Relaxed structures: HfPdIn

In HfPdIn, one In atom in 9 was replaced by Sn, Hg or Pb. All runs used one cell of 27 atoms, in which the atoms and the lattice relaxed.

HfPdIn (P31m), relaxed in r2SCAN:
{"group": "P31m", "cell": {"a": 7.495, "c": 3.523}, "sites": [["Hf", "3c", 0, 0.3969, 0.9999], ["In", "3c", 0, 0.7297, 0.4999], ["Pd", "1a", 0, 0, 0], ["Pd", "2b", "1/3", "2/3", 0.5002]]}

HfPdIn (P31m), relaxed in PBEsol:
{"group": "P31m", "cell": {"a": 7.533, "c": 3.405}, "sites": [["Hf", "3c", 0, 0.6081, 0], ["In", "3c", 0, 0.2746, 0.4999], ["Pd", "1a", 0, 0, 0.9999], ["Pd", "2b", "1/3", "2/3", 0.5002]]}

HfPdIn (P31m), relaxed in HSE06:
{"group": "P31m", "cell": {"a": 7.477, "c": 3.552}, "sites": [["Hf", "3c", 0, 0.3987, 0.9999], ["In", "3c", 0, 0.7313, 0.4999], ["Pd", "1a", 0, 0, 0], ["Pd", "2b", "1/3", "2/3", 0.5002]]}

HfPdIn (P31m), relaxed in HSE03:
{"group": "P31m", "cell": {"a": 7.486, "c": 3.553}, "sites": [["Hf", "3c", 0, 0.3986, 0.9999], ["In", "3c", 0, 0.7311, 0.4999], ["Pd", "1a", 0, 0, 0], ["Pd", "2b", "1/3", "2/3", 0.5002]]}

Sn substituting for In in HfPdIn (P31m), 1 in 9, relaxed in r2SCAN:
27
Lattice="-3.781 -6.5511 3.4494 7.5667 0 3.4546 -3.781 6.5511 3.4494" pbc="T T T"
Hf -1.576 -2.549 3.464
Pd -0.015 0 3.485
Hf 2.937 0 3.453
Hf -1.576 2.549 3.464
Pd 3.809 -2.184 4.969
Pd 3.809 2.184 4.969
In -2.765 -4.769 5.203
Pd -0.002 -4.372 5.178
In 1.041 -1.804 5.177
In -2.101 0 5.169
In 5.512 0 5.17
In 1.041 1.804 5.177
Pd -0.002 4.372 5.178
In -2.765 4.769 5.203
Pd -3.782 -2.199 5.391
Pd -3.782 2.199 5.391
Hf 2.391 -3.923 6.896
Hf -1.463 -2.557 6.896
Hf -4.636 0 6.907
Pd -0.021 0 6.89
Hf 3.002 0 6.886
Hf -1.463 2.557 6.896
Hf 2.391 3.923 6.896
In 1.068 -1.785 8.6
Sn -2.058 0 8.64
In 1.068 1.785 8.6
Pd 0.012 0 10.332

Sn substituting for In in HfPdIn (P31m), 1 in 9, relaxed in PBEsol:
27
Lattice="-3.7678 -6.5277 3.4008 7.5406 0 3.4063 -3.7678 6.5277 3.4008" pbc="T T T"
Hf -1.569 -2.532 3.415
Pd -0.019 0 3.434
Hf 2.919 0 3.404
Hf -1.569 2.532 3.415
Pd 3.796 -2.178 4.899
Pd 3.796 2.178 4.899
In -2.749 -4.739 5.134
Pd -0.001 -4.357 5.111
In 1.045 -1.808 5.099
In -2.107 0 5.097
In 5.479 0 5.095
In 1.045 1.808 5.099
Pd -0.001 4.357 5.111
In -2.749 4.739 5.134
Pd -3.771 -2.19 5.311
Pd -3.771 2.19 5.311
Hf 2.388 -3.911 6.799
Hf -1.452 -2.538 6.799
Hf -4.627 0 6.812
Pd -0.018 0 6.787
Hf 2.982 0 6.787
Hf -1.452 2.538 6.799
Hf 2.388 3.911 6.799
In 1.068 -1.785 8.48
Sn -2.056 0 8.522
In 1.068 1.785 8.48
Pd 0.015 0 10.195

Sn substituting for In in HfPdIn (P31m), 1 in 9, relaxed in HSE06:
27
Lattice="-3.7744 -6.5354 3.4764 7.5528 0 3.4808 -3.7744 6.5354 3.4764" pbc="T T T"
Hf -1.558 -2.554 3.49
Pd -0.01 0 3.507
Hf 2.946 0 3.478
Hf -1.558 2.554 3.49
Pd 3.793 -2.175 5.028
Pd 3.793 2.175 5.028
In -2.763 -4.77 5.236
Pd 0.001 -4.367 5.216
In 1.029 -1.788 5.219
In -2.076 0 5.21
In 5.511 0 5.215
In 1.029 1.788 5.219
Pd 0.001 4.367 5.216
In -2.763 4.77 5.236
Pd -3.774 -2.191 5.412
Pd -3.774 2.191 5.412
Hf 3.006 0 6.945
Hf 2.364 -3.918 6.951
Hf -1.468 -2.564 6.95
Hf -4.615 0 6.955
Pd -0.019 0 6.954
Hf -1.468 2.564 6.95
Hf 2.364 3.918 6.951
In 1.057 -1.777 8.672
Sn -2.044 0 8.701
In 1.057 1.777 8.672
Pd 0.004 0 10.407

Sn substituting for In in HfPdIn (P31m), 1 in 9, relaxed in HSE03 (doubtful: this method may have relaxed the cell to another structure than the given one):
27
Lattice="-3.7341 -6.4506 3.5846 7.4674 0 3.584 -3.7341 6.4506 3.5846" pbc="T T T"
Hf -1.463 -2.579 3.588
Pd 0.039 0 3.606
Hf 2.979 0 3.621
Hf -1.463 2.579 3.588
In -1.999 0 5.347
In -2.733 -4.745 5.351
Pd -0.005 -4.31 5.362
Pd -3.722 -2.164 5.363
Pd 3.729 -2.139 5.4
In 0.996 -1.734 5.412
In 5.48 0 5.424
In 0.996 1.734 5.412
Pd 3.729 2.139 5.4
Pd -3.722 2.164 5.363
Pd -0.005 4.31 5.362
In -2.733 4.745 5.351
Hf -4.503 0 7.122
Hf 2.24 -3.888 7.174
Hf -1.49 -2.609 7.162
Pd -0.034 0 7.194
Hf 2.97 0 7.178
Hf -1.49 2.609 7.162
Hf 2.24 3.888 7.174
Sn -2.031 0 8.942
In 1.012 -1.747 8.954
In 1.012 1.747 8.954
Pd -0.04 0 10.708

Hg substituting for In in HfPdIn (P31m), 1 in 9, relaxed in r2SCAN:
27
Lattice="-3.7691 -6.5117 3.4842 7.5334 0 3.4789 -3.7691 6.5117 3.4842" pbc="T T T"
Hf -1.411 -2.637 3.476
Pd 0.032 0 3.493
Hf 2.997 0 3.502
Hf -1.411 2.637 3.476
Pd -3.743 -2.179 5.053
Pd -3.743 2.179 5.053
In -2.739 -4.763 5.204
Pd 3.771 -2.176 5.237
In -2.035 0 5.191
In 5.515 0 5.238
Pd 3.771 2.176 5.237
In -2.739 4.763 5.204
In 1.025 -1.755 5.267
In 1.025 1.755 5.267
Pd -0.049 -4.276 5.384
Pd -0.049 4.276 5.384
Hf 2.279 -4.003 6.94
Hf 2.96 0 6.948
Hf 2.279 4.003 6.94
Hf -1.595 -2.523 7.002
Hf -4.506 0 6.961
Pd -0.038 0 7.004
Hf -1.595 2.523 7.002
In 1.047 -1.783 8.681
Hg -2.173 0 8.712
In 1.047 1.783 8.681
Pd 0.001 0 10.396

Hg substituting for In in HfPdIn (P31m), 1 in 9, relaxed in PBEsol:
27
Lattice="-3.7587 -6.4957 3.4263 7.5138 0 3.4223 -3.7587 6.4957 3.4263" pbc="T T T"
Hf -1.402 -2.619 3.416
Pd 0.03 0 3.43
Hf 2.97 0 3.441
Hf -1.402 2.619 3.416
Pd -3.733 -2.174 4.973
Pd -3.733 2.174 4.973
In -2.721 -4.736 5.12
Pd 3.761 -2.175 5.149
In -2.045 0 5.099
Pd 3.761 2.175 5.149
In -2.721 4.736 5.12
In 1.029 -1.764 5.176
In 5.479 0 5.153
In 1.029 1.764 5.176
Pd -0.043 -4.27 5.293
Pd -0.043 4.27 5.293
Hf 2.282 -4.002 6.827
Hf 2.937 0 6.835
Hf 2.282 4.002 6.827
Hf -1.584 -2.501 6.886
Hf -4.504 0 6.85
Pd -0.037 0 6.884
Hf -1.584 2.501 6.886
In 1.05 -1.786 8.539
In 1.05 1.786 8.539
Hg -2.168 0 8.578
Pd 0.005 0 10.235

Hg substituting for In in HfPdIn (P31m), 1 in 9, relaxed in HSE06:
27
Lattice="-3.766 -6.5062 3.5017 7.5247 0 3.4936 -3.766 6.5062 3.5017" pbc="T T T"
Hf -1.413 -2.639 3.497
Pd 0.033 0 3.514
Hf 3.004 0 3.521
Hf -1.413 2.639 3.497
Pd -3.738 -2.181 5.064
Pd -3.738 2.181 5.064
In -2.745 -4.772 5.22
In -2.021 0 5.232
In -2.745 4.772 5.22
Pd 3.764 -2.166 5.265
In 1.013 -1.743 5.305
In 5.527 0 5.252
In 1.013 1.743 5.305
Pd 3.764 2.166 5.265
Pd -0.055 -4.273 5.417
Pd -0.055 4.273 5.417
Hf 2.271 -3.996 6.967
Hf -1.601 -2.536 7.041
Hf -4.499 0 6.989
Hf 2.972 0 6.981
Hf -1.601 2.536 7.041
Hf 2.271 3.996 6.967
Pd -0.034 0 7.06
In 1.044 -1.787 8.72
Hg -2.175 0 8.744
In 1.044 1.787 8.72
Pd 0 0 10.419

Hg substituting for In in HfPdIn (P31m), 1 in 9, relaxed in HSE03:
27
Lattice="-3.7683 -6.5105 3.5049 7.5316 0 3.4992 -3.7683 6.5105 3.5049" pbc="T T T"
Hf -1.427 -2.635 3.5
Pd 0.029 0 3.515
Hf 3.012 0 3.519
Hf -1.427 2.635 3.5
Pd -3.746 -2.178 5.098
Pd -3.746 2.178 5.098
In -2.746 -4.768 5.235
In -2.026 0 5.234
In -2.746 4.768 5.235
Pd 3.769 -2.172 5.272
In 1.02 -1.747 5.297
In 5.524 0 5.262
In 1.02 1.747 5.297
Pd 3.769 2.172 5.272
Pd -0.049 -4.28 5.395
Pd -0.049 4.28 5.395
Hf 2.27 -3.991 6.979
Hf -1.585 -2.537 7.044
Hf -4.501 0 7.003
Pd -0.028 0 7.048
Hf 2.975 0 6.99
Hf -1.585 2.537 7.044
Hf 2.27 3.991 6.979
In 1.041 -1.778 8.735
In 1.041 1.778 8.735
Hg -2.161 0 8.757
Pd 0.002 0 10.454

Pb substituting for In in HfPdIn (P31m), 1 in 9, relaxed in r2SCAN:
27
Lattice="-3.7925 -6.5667 3.4478 7.5907 0 3.4543 -3.7925 6.5667 3.4478" pbc="T T T"
Hf -1.604 -2.558 3.467
Pd -0.029 0 3.502
Hf 2.934 0 3.462
Hf -1.604 2.558 3.467
Pd 3.841 -2.202 4.944
Pd 3.841 2.202 4.944
In -2.777 -4.781 5.226
Pd -0.029 -4.342 5.164
In 1.067 -1.817 5.158
In -2.128 0 5.166
In 5.527 0 5.174
In 1.067 1.817 5.158
Pd -0.029 4.342 5.164
In -2.777 4.781 5.226
Pd -3.796 -2.212 5.415
Pd -3.796 2.212 5.415
Pd 0.007 0 6.841
Hf 2.42 -3.907 6.906
Hf -1.451 -2.564 6.88
Pd -7.55 0 6.907
Hf -4.674 0 6.9
Hf 3 0 6.876
Hf -1.451 2.564 6.88
Hf 2.42 3.907 6.906
In 1.075 -1.773 8.593
Pb -2.078 0 8.637
In 1.075 1.773 8.593

Pb substituting for In in HfPdIn (P31m), 1 in 9, relaxed in PBEsol:
27
Lattice="-3.7768 -6.5419 3.4018 7.5593 0 3.4082 -3.7768 6.5419 3.4018" pbc="T T T"
Pd 0.04 0 0.023
Hf -1.601 -2.538 3.419
Hf 2.917 0 3.414
Hf -1.601 2.538 3.419
Pd -0.029 0 3.455
Pd 3.825 -2.193 4.869
Pd 3.825 2.193 4.869
Pd -0.026 -4.332 5.101
In 1.069 -1.824 5.082
In -2.134 0 5.096
In 5.492 0 5.103
In 1.069 1.824 5.082
Pd -0.026 4.332 5.101
In -2.76 -4.746 5.162
In -2.76 4.746 5.162
Pd -3.787 -2.199 5.348
Pd -3.787 2.199 5.348
Pd 0.01 0 6.736
Hf 2.417 -3.892 6.814
Hf -1.44 -2.541 6.787
Hf -4.661 0 6.816
Hf 2.982 0 6.781
Hf -1.44 2.541 6.787
Hf 2.417 3.892 6.814
In 1.07 -1.771 8.479
Pb -2.067 0 8.527
In 1.07 1.771 8.479

Pb substituting for In in HfPdIn (P31m), 1 in 9, relaxed in HSE06:
27
Lattice="-3.784 -6.5545 3.4724 7.573 0 3.4782 -3.784 6.5545 3.4724" pbc="T T T"
Hf -1.584 -2.565 3.492
Pd -0.031 0 3.519
Hf 2.937 0 3.49
Hf -1.584 2.565 3.492
Pd 3.825 -2.2 5.006
Pd 3.825 2.2 5.006
Pd -0.019 -4.33 5.201
In 1.053 -1.796 5.199
In -2.106 0 5.207
In 5.52 0 5.21
In 1.053 1.796 5.199
Pd -0.019 4.33 5.201
In -2.769 -4.79 5.252
In -2.769 4.79 5.252
Pd -3.78 -2.214 5.429
Pd -3.78 2.214 5.429
Hf -1.456 -2.577 6.93
Pd -7.547 0 6.943
Hf -4.655 0 6.937
Pd 0.003 0 6.908
Hf 2.994 0 6.932
Hf -1.456 2.577 6.93
Hf 2.394 -3.899 6.954
Hf 2.394 3.899 6.954
In 1.068 -1.765 8.66
Pb -2.074 0 8.691
In 1.068 1.765 8.66

Pb substituting for In in HfPdIn (P31m), 1 in 9, relaxed in HSE03:
27
Lattice="-3.7862 -6.5518 3.4823 7.5776 0 3.4881 -3.7862 6.5518 3.4823" pbc="T T T"
Hf -1.582 -2.567 3.501
Pd -0.027 0 3.529
Hf 2.944 0 3.5
Hf -1.582 2.567 3.501
Pd 3.824 -2.193 5.034
Pd 3.824 2.193 5.034
Pd -0.027 -4.333 5.213
In 1.052 -1.796 5.215
In -2.101 0 5.223
In 5.529 0 5.226
In 1.052 1.796 5.215
Pd -0.027 4.333 5.213
In -2.775 -4.786 5.266
In -2.775 4.786 5.266
Pd -3.785 -2.206 5.431
Pd -3.785 2.206 5.431
Hf -1.458 -2.579 6.95
Pd 0.006 0 6.928
Hf -1.458 2.579 6.95
Hf 2.392 -3.901 6.974
Pd -7.547 0 6.963
Hf -4.652 0 6.959
Hf 3.006 0 6.952
Hf 2.392 3.901 6.974
In 1.066 -1.766 8.684
Pb -2.071 0 8.716
In 1.066 1.766 8.684
